Relaxed structures: CuSbS2

The amount of I in CuSbS2 was varied, by putting it in place of one S atom (4-fold site) in cells of 32 and 16 atoms. In each cell the atoms and the lattice relaxed.

CuSbS2 (Pnma), relaxed in r2SCAN+D3(BJ)-ATM (our DFT code):
{"group": "Pnma", "cell": {"a": 6.047, "b": 3.773, "c": 14.418}, "sites": [["Cu", "4c", 0.246, 0.25, 0.8265], ["S", "4c", 0.1218, 0.25, 0.6777], ["S", "4c", 0.1221, 0.75, 0.9012], ["Sb", "4c", 0.2269, 0.75, 0.5642]]}

CuSbS2 (Pnma), relaxed in LDA (CP2K):
{"group": "Pnma", "cell": {"a": 6.007, "b": 3.746, "c": 14.09}, "sites": [["Cu", "4c", 0.2453, 0.25, 0.8272], ["S", "4c", 0.1177, 0.25, 0.678], ["S", "4c", 0.1246, 0.75, 0.9015], ["Sb", "4c", 0.2232, 0.75, 0.5596]]}

I substituting for S (4-fold site) in CuSbS2 (Pnma), 6.25% I, relaxed in r2SCAN (our DFT code):
32
Lattice="-6.1319 -3.8255 -0.0525 6.1319 -3.8255 0.0525 0.1225 3.8255 14.8971" pbc="T T T"
Sb -4.474 -2.869 1.07
Sb 1.771 -2.869 1.154
S -0.705 -6.695 1.598
S -0.537 -2.869 1.857
Cu -1.414 -4.801 2.66
S 2.436 -4.812 2.73
Cu -1.414 -0.937 2.66
S 2.436 -0.926 2.73
S -0.659 -4.806 4.829
S -0.659 -0.932 4.829
Cu 1.635 -4.796 4.884
Cu 1.635 -0.942 4.884
S -3.738 -2.869 5.923
S 2.374 -2.869 5.94
Sb -1.334 -2.869 6.386
Sb 4.747 -2.869 6.528
Sb -4.672 -0.955 8.346
Sb 1.46 -0.958 8.398
S -2.276 -0.891 8.816
S 3.856 -1.022 8.869
Cu -1.423 -2.869 9.532
S 0.813 -2.869 10.02
Cu -1.552 0.956 10.024
S 0.74 0.956 10.018
I -2.238 -2.869 12.064
S -2.383 0.956 12.124
Cu 1.317 0.956 12.205
Cu 1.447 -2.869 12.308
S 0.816 -0.916 13.415
S 0.816 2.828 13.415
Sb -1.496 -0.536 14.044
Sb -1.496 2.449 14.044

I substituting for S (4-fold site) in CuSbS2 (Pnma), 6.25% I, relaxed in PBEsol (our DFT code):
32
Lattice="-6.0955 -3.7741 -0.0002 6.0955 -3.7741 0.0002 0.0005 3.7741 14.2175" pbc="T T T"
Sb 1.814 -2.831 0.805
Sb -4.362 -2.831 0.859
S -0.757 -6.605 1.399
S -0.712 -2.831 1.394
Cu -1.52 -4.722 2.47
S 2.325 -4.715 2.533
Cu -1.52 -0.94 2.47
S 2.325 -0.947 2.533
S -0.691 -4.744 4.558
S -0.691 -0.917 4.558
Cu 1.563 -4.727 4.661
Cu 1.563 -0.934 4.661
S -3.771 -2.831 5.731
S 2.299 -2.831 5.712
Sb -1.305 -2.831 6.14
Sb 4.715 -2.831 6.315
Sb -4.728 -0.941 7.915
Sb 1.367 -0.946 7.915
S 3.804 -1.036 8.443
S -2.291 -0.851 8.443
Cu -1.378 -2.831 8.993
S 0.797 -2.831 9.607
S 0.667 0.944 9.588
Cu -1.59 0.944 9.698
I -2.328 -2.831 11.505
Cu 1.467 -2.831 11.819
S -2.355 0.944 11.813
Cu 1.155 0.944 11.769
S 0.722 -0.945 12.929
S 0.722 2.832 12.929
Sb 4.399 -1.074 13.659
Sb -1.697 -0.813 13.659

I substituting for S (4-fold site) in CuSbS2 (Pnma), 6.25% I, relaxed in r2SCAN+D3(BJ)-ATM (our DFT code):
32
Lattice="-6.0981 -3.805 -0.0507 6.0981 -3.805 0.0507 0.1191 3.805 14.7072" pbc="T T T"
Sb -4.445 -2.854 1.008
Sb 1.788 -2.854 1.082
S -0.71 -6.659 1.543
S -0.51 -2.854 1.822
Cu -1.405 -4.772 2.606
Cu -1.405 -0.935 2.606
S 2.423 -4.791 2.675
S 2.423 -0.916 2.675
S -0.655 -4.783 4.764
Cu 1.629 -4.772 4.816
S -0.655 -0.924 4.764
Cu 1.629 -0.936 4.816
S -3.714 -2.854 5.864
S 2.364 -2.854 5.875
Sb -1.307 -2.854 6.325
Sb 4.737 -2.854 6.473
Sb -4.663 -0.949 8.212
Sb 1.435 -0.953 8.262
S 3.828 -1.019 8.747
S -2.27 -0.884 8.696
Cu -1.416 -2.854 9.402
S 0.809 -2.854 9.897
Cu -1.547 0.951 9.905
S 0.735 0.951 9.89
I -2.224 -2.854 11.924
S -2.378 0.951 11.99
Cu 1.299 0.951 12.066
Cu 1.429 -2.854 12.164
S 0.804 -0.909 13.282
S 0.804 2.812 13.282
Sb -1.513 -0.544 13.917
Sb -1.513 2.447 13.917

I substituting for S (4-fold site) in CuSbS2 (Pnma), 6.25% I, relaxed in HSE06 (our DFT code):
32
Lattice="-6.1228 -3.847 -0.0519 6.1228 -3.847 0.0519 0.1211 3.847 14.8956" pbc="T T T"
Sb -4.486 -2.885 1.053
Sb 1.735 -2.885 1.132
S -0.727 -6.732 1.519
S -0.556 -2.885 1.807
Cu -1.445 -4.843 2.625
Cu -1.445 -0.928 2.625
S 2.363 -4.848 2.685
S 2.363 -0.922 2.685
S -0.731 -4.83 4.853
Cu 1.599 -4.82 4.902
S -0.731 -0.94 4.853
Cu 1.599 -0.95 4.902
S -3.75 -2.885 5.982
S 2.357 -2.885 6.007
Sb -1.353 -2.885 6.386
Sb 4.731 -2.885 6.53
Sb -4.642 -0.956 8.333
Sb 1.481 -0.967 8.385
S 3.866 -1.014 8.82
S -2.256 -0.909 8.768
Cu -1.394 -2.885 9.568
S 0.881 -2.885 9.995
Cu -1.509 0.962 9.975
S 0.82 0.962 9.976
I -2.175 -2.885 12.118
S -2.293 0.962 12.148
Cu 1.339 0.962 12.226
Cu 1.485 -2.885 12.37
S 0.831 -0.905 13.488
S 0.831 2.829 13.488
Sb -1.487 -0.55 14.035
Sb -1.487 2.473 14.035

I substituting for S (4-fold site) in CuSbS2 (Pnma), 6.25% I, relaxed in LDA (CP2K):
32
Lattice="-6.0636 -3.7676 -0.0402 6.0636 -3.7676 0.0402 0.0964 3.7676 14.3061" pbc="T T T"
Sb -4.408 -2.826 0.887
Sb 1.805 -2.826 0.934
S -0.755 -6.593 1.442
S -0.529 -2.826 1.719
Cu -1.418 -4.723 2.502
Cu -1.418 -0.928 2.502
S 2.413 -4.743 2.582
S 2.413 -0.909 2.582
S -0.627 -4.742 4.603
S -0.627 -0.909 4.603
Cu 1.618 -4.722 4.684
Cu 1.618 -0.93 4.684
S -3.716 -2.826 5.714
S 2.333 -2.826 5.715
Sb -1.278 -2.826 6.195
Sb 4.733 -2.826 6.349
Sb -4.658 -0.941 7.937
Sb 1.405 -0.943 7.977
S 3.818 -1.019 8.519
S -2.245 -0.865 8.479
Cu -1.376 -2.826 9.082
S 0.793 -2.826 9.649
S 0.687 0.942 9.638
Cu -1.558 0.942 9.672
I -2.237 -2.826 11.602
S -2.393 0.942 11.722
Cu 1.248 0.942 11.777
Cu 1.415 -2.826 11.864
S 0.785 -0.905 12.959
S 0.785 2.789 12.959
Sb -1.573 -0.617 13.66
Sb -1.573 2.501 13.66

I substituting for S (4-fold site) in CuSbS2 (Pnma), 12.5% I, relaxed in r2SCAN (our DFT code):
16
Lattice="0 -3.7661 0 -6.2309 0 -0.1471 -0.3394 0 -15.3814" pbc="T T T"
Sb -4.672 -2.825 -14.198
S -0.78 -2.825 -13.495
S -3.922 -0.942 -12.585
Cu -1.657 -0.942 -12.563
Cu -4.788 -0.942 -10.454
S -0.862 -0.942 -10.411
S -4.02 -2.825 -9.362
Sb -1.63 -2.825 -8.811
Sb -4.999 -0.942 -6.862
S -2.591 -0.942 -6.438
Cu -1.747 -2.825 -5.49
S -5.733 -2.825 -5.227
Cu -5.293 -2.825 -2.97
I -2.639 -2.825 -3.017
S -5.639 -0.942 -1.71
Sb -1.591 -0.942 -0.635

I substituting for S (4-fold site) in CuSbS2 (Pnma), 12.5% I, relaxed in PBEsol (our DFT code):
16
Lattice="0 -3.7724 0 -6.1982 0 -0.0229 -0.0553 0 -14.3532" pbc="T T T"
Sb -4.344 -2.829 -13.532
S -0.715 -2.829 -12.84
S -3.852 -0.943 -11.794
Cu -1.605 -0.943 -11.809
S -0.696 -0.943 -9.765
Cu -4.634 -0.943 -9.662
S -3.881 -2.829 -8.605
Sb -1.404 -2.829 -8.108
Sb -4.878 -0.943 -6.415
S -2.4 -0.943 -5.983
Cu -1.524 -2.829 -5.121
S -5.518 -2.829 -4.709
I -2.42 -2.829 -2.648
Cu -5.071 -2.829 -2.484
S -5.453 -0.943 -1.253
Sb -1.632 -0.943 -0.28

I substituting for S (4-fold site) in CuSbS2 (Pnma), 12.5% I, relaxed in r2SCAN+D3(BJ)-ATM (our DFT code):
16
Lattice="0 -3.7687 0 -6.2141 0 -0.1286 -0.3042 0 -14.8966" pbc="T T T"
Sb -4.592 -2.827 -13.935
S -0.677 -2.827 -13.036
S -3.901 -0.942 -12.286
Cu -1.655 -0.942 -12.303
Cu -4.77 -0.942 -10.163
S -0.856 -0.942 -10.12
S -4.001 -2.827 -9.083
Sb -1.607 -2.827 -8.52
Sb -4.993 -0.942 -6.662
S -2.585 -0.942 -6.232
Cu -1.738 -2.827 -5.296
S -5.711 -2.827 -5.023
Cu -5.259 -2.827 -2.774
I -2.61 -2.827 -2.842
S -5.602 -0.942 -1.507
Sb -1.589 -0.942 -0.417

I substituting for S (4-fold site) in CuSbS2 (Pnma), 12.5% I, relaxed in LDA (CP2K):
16
Lattice="0 -3.7479 0 -6.167 0 -0.0867 -0.2087 0 -14.4604" pbc="T T T"
Sb -4.466 -2.811 -13.631
S -0.652 -2.811 -12.69
S -3.832 -0.937 -11.924
Cu -1.608 -0.937 -11.931
Cu -4.674 -0.937 -9.826
S -0.76 -0.937 -9.839
S -3.937 -2.811 -8.783
Sb -1.502 -2.811 -8.194
Sb -4.942 -0.937 -6.51
S -2.499 -0.937 -6.045
Cu -1.664 -2.811 -5.167
S -5.638 -2.811 -4.826
I -2.539 -2.811 -2.724
Cu -5.178 -2.811 -2.615
S -5.513 -0.937 -1.382
Sb -1.601 -0.937 -0.288
